Relaxed structures: InAlN2

Films of InAlN2 with (11-20) faces were cut to different thicknesses. Each has the bulk's composition, and bare surfaces. Indices refer to the conventional cell of the ordered crystal (R3m). The in-plane lattice was held at the bulk's, and all atoms relaxed.

The (11-20) surface of InAlN2 (R3m), 5.0 Å film, relaxed in r2SCAN (VASP):
12
Lattice="5.7971 0.0027 0 -1.8834 5.4003 0 0 0 16.3009" pbc="T T F"
N 3.103 2.078 6.346
In 2.808 0.059 6.516
N -0.943 4.594 6.64
Al 4.696 2.803 6.769
N -0.079 1.913 8.15
In 1.97 2.668 8.15
N 2.182 4.761 8.15
Al -1.841 5.357 8.15
Al 4.696 2.803 9.532
N -0.943 4.594 9.661
In 2.808 0.059 9.785
N 3.103 2.078 9.955

The (11-20) surface of InAlN2 (R3m), 6.6 Å film, relaxed in r2SCAN (VASP):
16
Lattice="5.7971 0.0027 0 -1.8834 5.4003 0 0 0 17.9513" pbc="T T F"
N 3.11 2.1 6.306
In 2.804 0.089 6.538
N -0.918 4.585 6.738
Al 4.682 2.799 6.848
In 1.944 2.676 8.04
N -0.088 1.915 8.146
N 2.154 4.775 8.136
Al -1.873 5.372 8.128
N 3.095 2.075 9.815
Al -0.931 2.672 9.823
N -1.03 4.615 9.805
In 1.002 5.376 9.911
Al 5.624 0.099 11.103
N 0.023 1.884 11.214
In 1.862 2.789 11.414
N 2.168 4.8 11.645

The (11-20) surface of InAlN2 (R3m), 8.3 Å film, relaxed in r2SCAN (VASP):
20
Lattice="5.7971 0.0027 0 -1.8834 5.4003 0 0 0 19.6017" pbc="T T F"
N 3.119 2.109 6.297
In 2.801 0.098 6.494
N -0.913 4.596 6.753
Al 4.68 2.811 6.867
In 1.943 2.678 8.036
N 2.162 4.774 8.077
N -0.099 1.925 8.2
Al -1.868 5.369 8.173
N 3.055 2.079 9.801
Al 4.834 2.682 9.801
N -1.06 4.645 9.801
In 1.014 5.353 9.801
N -0.099 1.925 11.402
Al -1.868 5.369 11.428
N 2.162 4.774 11.525
In 1.943 2.678 11.566
Al 4.68 2.811 12.735
N -0.913 4.596 12.849
In 2.801 0.098 13.108
N 3.119 2.109 13.305

The (11-20) surface of InAlN2 (R3m), 9.9 Å film, relaxed in r2SCAN (VASP):
24
Lattice="5.7971 0.0027 0 -1.8834 5.4003 0 0 0 21.2521" pbc="T T F"
N 3.129 2.118 6.275
In 2.809 0.109 6.492
N -0.897 4.598 6.796
Al 4.68 2.813 6.887
In 1.929 2.688 7.996
N 2.165 4.778 8.073
N -0.099 1.927 8.213
Al -1.868 5.376 8.197
N 3.058 2.078 9.741
Al 4.829 2.679 9.84
In 1.007 5.359 9.792
N -1.064 4.645 9.851
N -0.122 1.945 11.401
Al 3.887 5.38 11.412
In 1.949 2.659 11.46
N 2.116 4.778 11.511
N -1.04 4.627 13.039
Al -0.926 2.676 13.055
N 3.107 2.078 13.179
In 0.987 5.388 13.256
Al 5.621 0.113 14.365
N 0.045 1.898 14.456
In 1.867 2.809 14.76
N 2.187 4.818 14.978
